Relaxed structures: Ag3In

Biaxial strain was applied to Ag3In in the (110) plane. Positive strain is tensile. The atoms and the rest of the lattice relaxed, so that the only stress is the imposed one.

Ag3In (Pm-3m), relaxed in revTPSS (VASP):
{"group": "Pm-3m", "cell": {"a": 4.138}, "sites": [["Ag", "3c", 0, 0.5, 0.5], ["In", "1a", 0, 0, 0]]}

Ag3In (Pm-3m), relaxed in revPBE+D3(BJ) (CP2K):
{"group": "Pm-3m", "cell": {"a": 4.123}, "sites": [["Ag", "3c", 0, 0.5, 0.5], ["In", "1a", 0, 0, 0]]}

Ag3In (Pm-3m), +0.5% biaxial strain in the (110) plane, relaxed in PBEsol (VASP):
{"group": "Cmmm", "cell": {"a": 5.826, "b": 5.881, "c": 4.159}, "sites": [["Ag", "2b", 0, 0.5, 0], ["Ag", "4f", 0.25, 0.25, 0.5], ["In", "2a", 0, 0, 0]]}

Ag3In (Pm-3m), +0.5% biaxial strain in the (110) plane, relaxed in revTPSS (VASP):
{"group": "Cmmm", "cell": {"a": 5.828, "b": 5.881, "c": 4.158}, "sites": [["Ag", "2b", 0, 0.5, 0], ["Ag", "4f", 0.25, 0.25, 0.5], ["In", "2a", 0, 0, 0]]}

Ag3In (Pm-3m), +1% biaxial strain in the (110) plane, relaxed in PBEsol (VASP):
{"group": "Cmmm", "cell": {"a": 5.802, "b": 5.911, "c": 4.179}, "sites": [["Ag", "2b", 0, 0.5, 0], ["Ag", "4f", 0.25, 0.25, 0.5], ["In", "2a", 0, 0, 0]]}

Ag3In (Pm-3m), +1% biaxial strain in the (110) plane, relaxed in revTPSS (VASP):
{"group": "Cmmm", "cell": {"a": 5.807, "b": 5.91, "c": 4.179}, "sites": [["Ag", "2b", 0, 0.5, 0], ["Ag", "4f", 0.25, 0.25, 0.5], ["In", "2a", 0, 0, 0]]}

Ag3In (Pm-3m), +1.5% biaxial strain in the (110) plane, relaxed in PBEsol (VASP):
{"group": "Cmmm", "cell": {"a": 5.779, "b": 5.94, "c": 4.2}, "sites": [["Ag", "2b", 0, 0.5, 0], ["Ag", "4f", 0.25, 0.25, 0.5], ["In", "2a", 0, 0, 0]]}

Ag3In (Pm-3m), +1.5% biaxial strain in the (110) plane, relaxed in revTPSS (VASP):
{"group": "Cmmm", "cell": {"a": 5.786, "b": 5.939, "c": 4.2}, "sites": [["Ag", "2b", 0, 0.5, 0], ["Ag", "4f", 0.25, 0.25, 0.5], ["In", "2a", 0, 0, 0]]}

Ag3In (Pm-3m), +1.5% biaxial strain in the (110) plane, relaxed in revPBE+D3(BJ) (CP2K):
{"group": "Cmmm", "cell": {"a": 5.765, "b": 5.918, "c": 4.185}, "sites": [["Ag", "2b", 0, 0.5, 0], ["Ag", "4f", 0.25, 0.25, 0.5], ["In", "2a", 0, 0, 0]]}

Ag3In (Pm-3m), +1.5% biaxial strain in the (110) plane, other dimensions held, relaxed in PBEsol (VASP):
{"group": "Cmmm", "cell": {"a": 5.852, "b": 5.94, "c": 4.2}, "sites": [["Ag", "2b", 0, 0.5, 0], ["Ag", "4f", 0.25, 0.25, 0.5], ["In", "2a", 0, 0, 0]]}

Ag3In (Pm-3m), +1.5% biaxial strain in the (110) plane, other dimensions held, relaxed in revTPSS (VASP):
{"group": "Cmmm", "cell": {"a": 5.851, "b": 5.939, "c": 4.2}, "sites": [["Ag", "2b", 0, 0.5, 0], ["Ag", "4f", 0.25, 0.25, 0.5], ["In", "2a", 0, 0, 0]]}
